Crystal record: Mg2La3YO8 (Amm2)

This crystal was derived from Mg2La3LuO8 (Amm2; itself made from MgLa2O4 by substitution) by replacing Lu by Y.

VASP relaxed the cell in r2SCAN, with PBE PAW potentials (O, Mg, Y_sv, La), a 520 eV cutoff, Gaussian smearing of 0.02 eV. That geometry also served for the hybrid HSE06 (VASP). A copy was also relaxed with PBEsol (VASP).

Computing times, on virtual CPUs of a shared Intel Xeon server
Method | k-points | One run
r2SCAN (VASP) | 5×5×5 | 3 min on 4 CPUs
PBEsol (VASP) | 5×5×5 | 3 min on 2 CPUs
LAK (VASP) | 5×5×5 | 12 min on 1 CPU
MGGAC (VASP) | 5×5×5 | 11 min on 1 CPU
DD-RSH-CAM (VASP) | 3×3×3 | 9.4 min on 16 CPUs
HSE06 (VASP) | 3×3×3 | 7.8 min on 16 CPUs
One run is the wall time to compute the 14-atom cell from scratch, at fixed geometry with those k-points, plus any analysis of its bands, orbitals and charges, which differs between methods. One run of DD-RSH-CAM (VASP) leaves out the run for its permittivity.

A machine-learned potential finds that this structure, once disturbed, distorts and gains at least 43 meV per atom.

The crystal is orthorhombic (Amm2). Its primitive cell in fractional coordinates:
a, b, c = 5.462, 6.747, 6.747 Å; α, β, γ = 47.73°, 90°, 90°
O 0.7455 0.2495 0.7567
O 0.7455 0.7567 0.2495
O 0 0.1766 0.1766
O 0 0.825 0.825
O 0.2545 0.7567 0.2495
O 0.2545 0.2495 0.7567
O 0.5 0.6758 0.6758
O 0.5 0.3123 0.3123
Mg 0 0.0024 0.0024
Mg 0.5 0.5046 0.5046
La 0 0.3609 0.3609
La 0 0.6376 0.6376
La 0.5 0.8612 0.8612
Y 0.5 0.1311 0.1311

At 0 K, the machine-learned potential MACE-MPA-0 finds it unstable, with imaginary vibration at the zone centre (down to 174i cm⁻¹).

Property | r2SCAN | HSE06 | PBEsol
Band gap (eV) | 3.06 | 4.04 | 2.52
Formation energy (eV/atom) | −3.490 | n/a | −3.249
Volume per atom (Å³) | 13.14 | n/a | 12.95
Harmonic-mean electron mass (m_e) | 0.553 | n/a | 0.538

In r2SCAN the gap is indirect; the valence edge is mainly O p; the conduction edge is mainly La d and Y d. PBEsol in the program GPAW has no result, as it didn't converge within the allowed steps.